Relaxed structures: AuMnSn

One point defect at a time was put into AuMnSn: Mn vacancy; Sn-on-Mn antisite; Sn vacancy. The perfect cell has 24 atoms. Its lattice was held, and the atoms relaxed.

AuMnSn (F-43m), spin-polarized, relaxed in PBE (Quantum ESPRESSO):
{"group": "F-43m", "cell": {"a": 6.372}, "sites": [["Au", "4c", 0.25, 0.25, 0.25], ["Mn", "4b", 0, 0, 0.5], ["Sn", "4a", 0, 0, 0]]}

A neutral Mn vacancy in AuMnSn (F-43m), 24-atom cell, spin-polarized, relaxed in PBE (Quantum ESPRESSO):
{"group": "F-43m", "cell": {"a": 12.744}, "sites": [["Au", "16e", 0.1236, 0.1236, 0.8764], ["Au", "16e", 0.1259, 0.1259, 0.3741], ["Mn", "4c", 0.25, 0.25, 0.25], ["Mn", "24f", 0, 0, 0.2513], ["Sn", "4a", 0, 0, 0], ["Sn", "4b", 0, 0, 0.5], ["Sn", "24g", 0.0027, 0.25, 0.75]]}

A neutral Sn-on-Mn antisite in AuMnSn (F-43m), 24-atom cell, spin-polarized, relaxed in PBE (Quantum ESPRESSO):
{"group": "F-43m", "cell": {"a": 12.744}, "sites": [["Au", "16e", 0.1228, 0.1228, 0.8772], ["Au", "16e", 0.1237, 0.1237, 0.3763], ["Mn", "4c", 0.25, 0.25, 0.25], ["Mn", "24f", 0, 0, 0.2506], ["Sn", "4a", 0, 0, 0], ["Sn", "4b", 0, 0, 0.5], ["Sn", "4d", 0.25, 0.25, 0.75], ["Sn", "24g", 0.0058, 0.25, 0.25]]}

A neutral Sn vacancy in AuMnSn (F-43m), 24-atom cell, spin-polarized, relaxed in PBE (Quantum ESPRESSO):
{"group": "F-43m", "cell": {"a": 12.744}, "sites": [["Au", "16e", 0.1239, 0.1239, 0.8761], ["Au", "16e", 0.1245, 0.1245, 0.3755], ["Mn", "4c", 0.25, 0.25, 0.25], ["Mn", "4d", 0.25, 0.25, 0.75], ["Mn", "24f", 0, 0, 0.2492], ["Sn", "4b", 0, 0, 0.5], ["Sn", "24g", 0.0019, 0.25, 0.25]]}
